Relaxed structures: Cd4SeTe3

Biaxial strain was applied to Cd4SeTe3 in the (100) plane. Positive strain is tensile. Indices refer to the conventional cell of the ordered crystal (Pmm2). On the cubic axes of the simpler crystal in which Se and Te aren't told apart, (100) is of the type {110}. The atoms and the rest of the lattice relaxed, so that the only stress is the imposed one.

Cd4SeTe3 (Pmm2), -1.5% biaxial strain in the (100) plane, relaxed in r2SCAN (VASP):
{"group": "Pmm2", "cell": {"a": 4.635, "b": 9.002, "c": 6.335}, "sites": [["Cd", "1a", 0, 0, 0.9945], ["Cd", "1b", 0, 0.5, 0.0289], ["Cd", "2h", 0.5, 0.2619, 0.4942], ["Se", "1d", 0.5, 0.5, 0.2456], ["Te", "1c", 0.5, 0, 0.2481], ["Te", "2g", 0, 0.258, 0.7472]]}

Cd4SeTe3 (Pmm2), -1.5% biaxial strain in the (100) plane, relaxed in PBEsol (VASP):
{"group": "Pmm2", "cell": {"a": 4.594, "b": 8.924, "c": 6.269}, "sites": [["Cd", "1a", 0, 0, 0.9947], ["Cd", "1b", 0, 0.5, 0.0285], ["Cd", "2h", 0.5, 0.2617, 0.4944], ["Se", "1d", 0.5, 0.5, 0.2456], ["Te", "1c", 0.5, 0, 0.2482], ["Te", "2g", 0, 0.2579, 0.7472]]}

Cd4SeTe3 (Pmm2), -3% biaxial strain in the (100) plane, relaxed in r2SCAN (VASP):
{"group": "Pmm2", "cell": {"a": 4.707, "b": 8.865, "c": 6.238}, "sites": [["Cd", "1a", 0, 0, 0.9977], ["Cd", "1b", 0, 0.5, 0.0334], ["Cd", "2h", 0.5, 0.262, 0.4976], ["Se", "1d", 0.5, 0.5, 0.2418], ["Te", "1c", 0.5, 0, 0.2446], ["Te", "2g", 0, 0.2585, 0.7436]]}

Cd4SeTe3 (Pmm2), -3% biaxial strain in the (100) plane, relaxed in PBEsol (VASP):
{"group": "Pmm2", "cell": {"a": 4.666, "b": 8.789, "c": 6.173}, "sites": [["Cd", "1a", 0, 0, 0.9981], ["Cd", "1b", 0, 0.5, 0.0329], ["Cd", "2h", 0.5, 0.262, 0.4978], ["Se", "1d", 0.5, 0.5, 0.2415], ["Te", "1c", 0.5, 0, 0.2448], ["Te", "2g", 0, 0.2583, 0.7436]]}

Cd4SeTe3 (Pmm2), -4.5% biaxial strain in the (100) plane, relaxed in r2SCAN (VASP):
{"group": "Pmm2", "cell": {"a": 4.783, "b": 8.728, "c": 6.142}, "sites": [["Cd", "1a", 0, 0, 0.0016], ["Cd", "1b", 0, 0.5, 0.0381], ["Cd", "2h", 0.5, 0.2624, 0.5014], ["Se", "1d", 0.5, 0.5, 0.2371], ["Te", "1c", 0.5, 0, 0.2409], ["Te", "2g", 0, 0.2588, 0.7397]]}

Cd4SeTe3 (Pmm2), -4.5% biaxial strain in the (100) plane, relaxed in PBEsol (VASP):
{"group": "Pmm2", "cell": {"a": 4.741, "b": 8.653, "c": 6.078}, "sites": [["Cd", "1a", 0, 0, 0.0016], ["Cd", "1b", 0, 0.5, 0.0381], ["Cd", "2h", 0.5, 0.2623, 0.5016], ["Se", "1d", 0.5, 0.5, 0.237], ["Te", "1c", 0.5, 0, 0.2408], ["Te", "2g", 0, 0.2589, 0.7396]]}

Cd4SeTe3 (Pmm2), -4.5% biaxial strain in the (100) plane, other dimensions held, relaxed in r2SCAN (VASP):
{"group": "Pmm2", "cell": {"a": 4.567, "b": 8.728, "c": 6.142}, "sites": [["Cd", "1a", 0, 0, 0.9947], ["Cd", "1b", 0, 0.5, 0.035], ["Cd", "2h", 0.5, 0.2616, 0.4964], ["Se", "1d", 0.5, 0.5, 0.2425], ["Te", "1c", 0.5, 0, 0.2453], ["Te", "2g", 0, 0.2595, 0.7448]]}

Cd4SeTe3 (Pmm2), -4.5% biaxial strain in the (100) plane, other dimensions held, relaxed in PBEsol (VASP):
{"group": "Pmm2", "cell": {"a": 4.528, "b": 8.653, "c": 6.078}, "sites": [["Cd", "1a", 0, 0, 0.9949], ["Cd", "1b", 0, 0.5, 0.0348], ["Cd", "2h", 0.5, 0.2615, 0.4966], ["Se", "1d", 0.5, 0.5, 0.2424], ["Te", "1c", 0.5, 0, 0.2453], ["Te", "2g", 0, 0.2594, 0.7447]]}
